CaCdCl4 (C2/m)

The starting structure is that of CdCl2 (R-3m), with half of the Cd replaced by Ca in one ordered arrangement.

PBE+D3(BJ): plane-wave DFT (GPAW), gave the structure
HSEsol: hybrid DFT (VASP), at the PBE+D3(BJ) geometry
PET-OMat-S+D3(BJ): machine-learned potential, relaxed for itself

Computing times, on virtual CPUs of a shared server
Method | k-points | One run
PBE+D3(BJ) (GPAW) | 7×7×4 | 3.9 min on 2 CPUs
r2SCAN (VASP) | 7×7×4 | not given
HSEsol (VASP) | 4×4×2 | not given
PET-OMat-S+D3(BJ) | n/a | under 1 s on 1 CPU
One run is the wall time to compute the 6-atom cell from scratch, at fixed geometry with those k-points, plus any analysis of its bands, orbitals and charges, which differs between methods.

Property | PBE+D3(BJ) | HSEsol | PET-OMat-S+D3(BJ)
Band gap (eV) | 3.79 | 5.08 | n/a
Formation energy (eV/atom) | −1.870 | n/a | −2.009
Volume per atom (Å³) | 26.01 | n/a | 26.28
Bulk modulus (GPa) | 21 | n/a | 19
Shear modulus (GPa) | 10 | n/a | 9

In PBE+D3(BJ) the gap is nearly direct; the valence edge is mainly Cl p; the conduction edge is mainly Cd s and Cl s. Local-orbital PBEsol+D3 in the program SIESTA disagrees on the volume per atom, giving 24.01 Å³.

At 0 K, PBE+D3(BJ) finds no imaginary vibration at the zone centre.

data_CaCdCl4
_symmetry_space_group_name_H-M 'C2/m'
_symmetry_Int_Tables_number 12
_cell_length_a 11.708
_cell_length_b 3.972
_cell_length_c 6.846
_cell_angle_alpha 90
_cell_angle_beta 101.32
_cell_angle_gamma 90
loop_
_atom_site_label
_atom_site_fract_x
_atom_site_fract_y
_atom_site_fract_z
Cl1 0.8764 0 0.1147
Cl2 0.6255 0 0.3679
Ca1 0 0 0.5
Cd1 0 0.5 0

Ca has 6 Cl at 2.73 to 2.75 Å; Cd has 6 Cl at 2.65 to 2.66 Å.